Computed properties of PdCoPt4 (Pmmm)

This crystal was built from MnCoNi4 (Pmmm) by replacing Mn by Pd, then replacing Ni by Pt.

The geometry is from PBEsol (VASP, 500 eV cutoff) under symmetry constraints. Single-point runs followed with r2SCAN (VASP). Values from the machine-learned potential SevenNet-l3i5 follow a separate relaxation.

Computing times, on virtual CPUs of a shared Intel Xeon server
Method | k-points | One run
PBEsol (VASP) | 14×10×5 | not given
r2SCAN (VASP) | 14×10×5 | not given
SevenNet-l3i5 | n/a | under 1 s on 1 CPU
PBEsol+DMFT (w2dynamics) | 14×10×4 | 12 min on 8 CPUs
One run is the wall time to compute the 6-atom cell from scratch, at fixed geometry with those k-points, plus any analysis of its bands, orbitals and charges, which differs between methods. DMFT's k-points and times are for primitive cells, which can have fewer atoms, and one run covers its bands and all the iterations of its loop.

The anisotropy is the energy with the spins across an axis, as a mean over such directions, less that with them along it. Here that axis is the orthorhombic axis of 8.22 Å. It is the spin-orbit part alone, with no dipolar or shape energy, for a perfectly ordered crystal at 0 K, from the magnetic force theorem on a finer k-mesh than the one listed (in the first method, 24×17×8). In tests on 17 metals, PBEsol gave the measured sign for 16, but came within a factor of two for only 10. Bulk PdCoPt4 was computed with parallel spins. At its relaxed geometry under PBEsol, the lower of two antiparallel starts ends within 15 meV per magnetic atom, so the true order is left open.

The crystal is orthorhombic (Pmmm). Its primitive cell in extended XYZ format, in Å:
6
Lattice="2.7196 0 0 0 3.8341 0 0 0 8.2236" pbc="T T T"
Pd 0 0 0
Co 1.36 1.917 4.112
Pt 0 0 2.811
Pt 0 0 5.412
Pt 1.36 1.917 1.417
Pt 1.36 1.917 6.806

Property | Method and value
Spin moment per atom (μB) | PBEsol gives 0.51, r2SCAN gives 0.65
Volume per atom (Å³) | PBEsol gives 14.29, SevenNet-l3i5 gives 14.93
Magnetocrystalline anisotropy (positive for an easy axis), in meV/atom | PBEsol gives −0.046
Magnetocrystalline anisotropy per volume (positive for an easy axis), in MJ/m³ | PBEsol gives −0.51

It has no band gap in PBEsol, and the states at the Fermi level are mainly Pt d and Co d. Dynamical mean-field theory (PBEsol+DMFT in w2dynamics; U = 7.3 eV and J = 0.88 eV on Co d; U = 5.1 eV and J = 0.7 eV on Pd d) describes the paramagnet at 600 K. Such results depend on U and J. The paramagnet is a metal whose quasiparticles are damped, so its mass enhancement is rough. It has a mass enhancement of 2.0 and unscreened d moments of up to 1.5 μB.

At 0 K, SevenNet-l3i5 finds no imaginary vibration in a supercell of 48 atoms.